Tetragonal Fe2Ru9Cu from first principles

This crystal was modelled from Fe2Ni9Cu (P4/mmm) by replacing Ni by Ru.

We optimised the atoms and lattice with plane-wave PBEsol in Quantum ESPRESSO, keeping the symmetry. We then ran LDA (VASP) on the result. For comparison we relaxed it with the machine-learned potential PET-OMat-S.

Computing times, on virtual CPUs of a shared Intel Xeon server
Method | k-points | One run
PBEsol (Quantum ESPRESSO) | 8×8×3 | 5.2 min on 16 CPUs
LDA (VASP) | 8×8×3 | not given
r2SCAN (VASP) | 8×8×3 | not given
mTASK (VASP) | 8×8×3 | not given
PET-OMat-S | n/a | under 1 s on 1 CPU
PBEsol+DMFT (w2dynamics) | 10×10×4 | not given
One run is the wall time to compute the 12-atom cell from scratch, at fixed geometry with those k-points, plus any analysis of its bands, orbitals and charges, which differs between methods. DMFT's k-points and times are for primitive cells, which can have fewer atoms, and one run covers its bands and all the iterations of its loop.

The density of states is a broadened average over interpolated bands, and can be 20% or more from the value at the Fermi level itself. The spins were started parallel, and another order may lie lower.

The crystal is tetragonal (P4/mmm). Its primitive cell in POSCAR format:
Fe2Ru9Cu
1.0
3.7054 0 0
0 3.7054 0
0 0 11.138
Fe Ru Cu
2 9 1
Direct
0 0 0.3307
0 0 0.6693
0.5 0.5 0
0 0.5 0.5
0.5 0 0.5
0.5 0.5 0.3348
0.5 0.5 0.6652
0 0.5 0.1718
0 0.5 0.8282
0.5 0 0.1718
0.5 0 0.8282
0 0 0

Property | PBEsol | PET-OMat-S | LDA
Formation energy (eV/atom) | 0.199 | 0.210 | n/a
Spin moment per atom (μB) | 0.09 | n/a | 0.00
Volume per atom (Å³) | 12.74 | 13.22 | n/a
Bulk modulus (GPa) | n/a | 237 | n/a
Density of states within 0.4 eV of E_F (states/eV per atom) | 1.15 | n/a | 1.19

It has no band gap in PBEsol, and the states at the Fermi level are mainly Ru d. Dynamical mean-field theory (PBEsol+DMFT in w2dynamics; U = 9.4 eV and J = 0.98 eV on Cu d; U = 6.6 eV and J = 0.82 eV on Fe d; U = 4.7 eV and J = 0.62 eV on Ru d) describes the paramagnet at 600 K. Such results depend on U and J. The paramagnet is a Fermi liquid. It has a mass enhancement of 1.4 and no large unscreened d moment.

At 0 K, PET-OMat-S finds no imaginary vibration in a supercell of 48 atoms. In PBEsol it is unstable against its elements.